Computed properties of VNbMo2 (P2/m)

This crystal was modelled from TaNbMo2 (P2/m; itself made from TaMo by substitution) by replacing Ta by V.

How was it computed?
Structure relaxed by PBEsol in the program VASP. Relaxed separately: the machine-learned potential PET-OMAD-S and LDA (GPAW).

Computing times, on virtual CPUs of a shared server
Method | k-points | One run
PBEsol (VASP) | 13×8×7 | not given
LDA (GPAW) | 13×8×7 | 2.9 min on 2 CPUs
TPSS (VASP) | 13×8×7 | not given
PET-OMAD-S | n/a | under 1 s on 1 CPU
One run is the wall time to compute the 4-atom cell from scratch, at fixed geometry with those k-points, plus any analysis of its bands, orbitals and charges, which differs between methods.

The density of states is a broadened average over interpolated bands, and can be 20% or more from the value at the Fermi level itself. The Fermi velocity is from interpolated bands, which at times puts it 10 to 20% too low.

What does the calculation predict?
Property | PBEsol | PET-OMAD-S | LDA
Formation energy (eV/atom) | −0.072 | −0.063 | n/a
Volume per atom (Å³) | 15.23 | 15.23 | 14.85
Bulk modulus (GPa) | n/a | 208 | n/a
Density of states at E_F (states/eV per atom) | 0.72 | n/a | 0.69
Highest phonon at Γ (cm⁻¹) | 276 | 262 | n/a
Mean Fermi velocity (10⁵ m/s) | 5.3 | n/a | 5.5

It has no band gap in PBEsol, and the states at the Fermi level are mainly V d and Mo d.

What is known of its stability?
At 0 K, PBEsol finds no imaginary vibration at the zone centre.

Where are the atoms?
The crystal is monoclinic, P2/m (No. 10), with a = 2.740 Å, b = 4.361 Å, c = 5.172 Å, β = 99.6°. Its sites are Nb 1f (0, 1/2, 1/2); Mo 2m (0.249, 0, 0.243); V 1e (1/2, 1/2, 0).